Computed properties of TaVMoP3 (Cm)

TaVMoP3 was modelled from TaWMoP3 (Cm; itself made from MoP by substitution) by replacing W by V.

r2SCAN: meta-GGA DFT (our DFT code), gave the structure
PBEsol: plane-wave DFT (our DFT code), relaxed for itself

Computing times, on virtual CPUs of a shared AMD EPYC server
Method | k-points | One run
r2SCAN (our DFT code) | 12×12×6 | 2.1 min on 1 CPU
PBEsol (our DFT code) | 12×12×6 | 81 s on 1 CPU
MS-PBEl (VASP) | 12×12×6 | not given
SCAN (GPAW) | 12×12×6 | not given
HSE06 (our DFT code) | 10×10×5 | 89 s on 4 CPUs
One run is the wall time to compute the 6-atom cell from scratch, at fixed geometry with those k-points, plus any analysis of its bands, orbitals and charges, which differs between methods.

The formation energy's elemental references include orthorhombic P. The plasma energy is the unscreened one, from the bands' slopes on the Fermi surface, which was sampled on a fine grid of its own, and not on the k-mesh. It is not the plasmon's energy, which is shifted by transitions between bands. Among metals that have been measured, Drude fits to optical data mostly come within 10% of such values for simple and noble metals. They are up to about 40% lower for transition metals and their compounds, and lower still for strongly correlated ones. The mean over directions is a root mean square. Spin-orbit coupling can matter with Ta: in tests on metals with 5d elements, it lowered the plasma energy by 5% typically and 17% at most. The resistivity is only the part that phonons cause in a perfect, ordered crystal, by the Boltzmann equation with harmonic phonons and no thermal expansion. In tests, half of 74 compounds measured 1.1 to 2 times r2SCAN's value, or 1.2 to 2.1 times PBEsol's, in part from their defects. A quarter measured more, carbides often several times as much, and a few about a third less than was computed. Spin-orbit coupling is left out, and can matter with Ta: in tests with Ta, W, Re, Ir and Pt, leaving it out put the resistivity 4 to 36% low. The mean over directions is the inverse of the mean conductivity, and is near a polycrystal's value.

The crystal is monoclinic (Cm). Its primitive cell in fractional coordinates:
a, b, c = 4.564, 4.564, 6.464 Å; α, β, γ = 100.9°, 100.9°, 41.51°
P 0.06 0.06 0.3986
P 0.3894 0.3894 0.7238
P 0.7178 0.7178 0.0449
Mo 0.9978 0.9978 0.0003
Ta 0.3344 0.3344 0.3321
V 0.6673 0.6673 0.667

Formation energy (eV/atom): r2SCAN gives −0.841, PBEsol gives −0.880
Volume per atom (Å³): r2SCAN gives 14.57, PBEsol gives 14.25
Resistivity from phonons at 300 K (mean over directions), in μΩ cm: r2SCAN gives 25.7, PBEsol gives 22.1
Drude plasma energy (mean over directions), in eV: r2SCAN gives 3.28, PBEsol gives 3.37

It has no band gap in r2SCAN, and the states at the Fermi level are mainly V d and Mo d. It has none in HSE06 either.

At 0 K, r2SCAN finds no imaginary vibration in a supercell of 192 atoms.